Relaxed structures: SnGe2SSe2

The amount of Ga in SnGe2SSe2 was varied, by putting it in place of one Sn atom (next to 3 S and 3 Se) in cells of 36 and 24 atoms. In each cell the atoms and the lattice relaxed.

SnGe2SSe2 (P3m1), relaxed in r2SCAN (VASP):
{"group": "P3m1", "cell": {"a": 3.952, "c": 21.558}, "sites": [["Ge", "1b", "1/3", "2/3", 0.5027], ["Ge", "1b", "1/3", "2/3", 0.9908], ["Ge", "1c", "2/3", "1/3", 0.152], ["Ge", "1c", "2/3", "1/3", 0.6531], ["S", "1a", 0, 0, 0.5987], ["S", "1b", "1/3", "2/3", 0.7495], ["Se", "1a", 0, 0, 0.0904], ["Se", "1b", "1/3", "2/3", 0.252], ["Se", "1c", "2/3", "1/3", 0.4408], ["Se", "1c", "2/3", "1/3", 0.9291], ["Sn", "1a", 0, 0, 0.3255], ["Sn", "1a", 0, 0, 0.8154]]}

Ga substituting for Sn (next to 3 S and 3 Se) in SnGe2SSe2 (P3m1), 16.7% Ga, relaxed in r2SCAN (VASP):
{"group": "P31m", "cell": {"a": 6.792, "c": 21.425}, "sites": [["Ga", "1a", 0, 0, 0.8113], ["Ge", "3c", 0, 0.3318, 0.5058], ["Ge", "3c", 0, 0.3355, 0.9881], ["Ge", "3c", 0, 0.6652, 0.6551], ["Ge", "3c", 0, 0.667, 0.1528], ["S", "1a", 0, 0, 0.5978], ["S", "2b", "1/3", "2/3", 0.5984], ["S", "3c", 0, 0.3304, 0.7477], ["Se", "1a", 0, 0, 0.0899], ["Se", "2b", "1/3", "2/3", 0.0901], ["Se", "3c", 0, 0.3331, 0.2539], ["Se", "3c", 0, 0.6668, 0.442], ["Se", "3c", 0, 0.67, 0.9257], ["Sn", "1a", 0, 0, 0.3288], ["Sn", "2b", "1/3", "2/3", 0.3284], ["Sn", "2b", "1/3", "2/3", 0.8124]]}

Ga substituting for Sn (next to 3 S and 3 Se) in SnGe2SSe2 (P3m1), 16.7% Ga, relaxed in PBEsol (VASP) (doubtful: it relaxed to a cell whose proportions differ from the given one's by over 8%):
{"group": "P31m", "cell": {"a": 6.836, "c": 19.454}, "sites": [["Ga", "1a", 0, 0, 0.1793], ["Ge", "3c", 0, 0.3303, 0.8411], ["Ge", "3c", 0, 0.3358, 0.3364], ["Ge", "3c", 0, 0.6613, 0.0057], ["Ge", "3c", 0, 0.6691, 0.486], ["S", "1a", 0, 0, 0.4094], ["S", "2b", "1/3", "2/3", 0.4087], ["S", "3c", 0, 0.6694, 0.2591], ["Se", "1a", 0, 0, 0.9179], ["Se", "2b", "1/3", "2/3", 0.9182], ["Se", "3c", 0, 0.3298, 0.0821], ["Se", "3c", 0, 0.3337, 0.5653], ["Se", "3c", 0, 0.6661, 0.755], ["Sn", "1a", 0, 0, 0.6636], ["Sn", "2b", "1/3", "2/3", 0.1783], ["Sn", "2b", "1/3", "2/3", 0.6636]]}

Ga substituting for Sn (next to 3 S and 3 Se) in SnGe2SSe2 (P3m1), 25% Ga, relaxed in r2SCAN (VASP):
24
Lattice="3.8968 0 0 -1.9484 3.3747 0 0 0 43.0844" pbc="T T T"
Se 1.948 1.125 2.146
Ge 0 2.25 3.501
Se 0 0 5.676
Sn 1.948 1.125 7.289
Se 0 2.25 9.754
Ge 0 0 11.137
S 1.948 1.125 13.101
Ge 0 2.25 14.356
S 0 0 16.341
Ga 1.948 1.125 17.492
Se 0 2.25 19.555
Ge 0 0 20.928
Se 1.948 1.125 23.132
Ge 0 2.25 24.48
Se 0 0 26.698
Sn 1.948 1.125 28.299
Se 0 2.25 30.903
Ge 0 0 32.248
S 1.948 1.125 34.379
Ge 0 2.25 35.569
S 0 0 37.696
Sn 1.948 1.125 39.135
Se 0 2.25 41.697
Ge 0 0 43.042

Ga substituting for Sn (next to 3 S and 3 Se) in SnGe2SSe2 (P3m1), 25% Ga, relaxed in PBEsol (VASP) (doubtful: it relaxed to a cell whose proportions differ from the given one's by over 8%):
24
Lattice="3.9107 0 0 -1.9554 3.3868 0 0 0 39.4626" pbc="T T T"
Ge 0 0 0.032
Se 1.955 1.129 1.747
Ge 0 2.258 3.28
Se 0 0 4.959
Sn 1.955 1.129 6.776
Se 0 2.258 8.667
Ge 0 0 10.276
S 1.955 1.129 11.73
Ge 0 2.258 13.232
S 0 0 14.68
Ga 1.955 1.129 16.111
Se 0 2.258 17.927
Ge 0 0 19.334
Se 1.955 1.129 21.222
Ge 0 2.258 22.638
Se 0 0 24.492
Sn 1.955 1.129 26.185
Se 0 2.258 28.276
Ge 0 0 29.734
S 1.955 1.129 31.417
Ge 0 2.258 32.733
S 0 0 34.402
Sn 1.955 1.129 35.982
Se 0 2.258 37.988
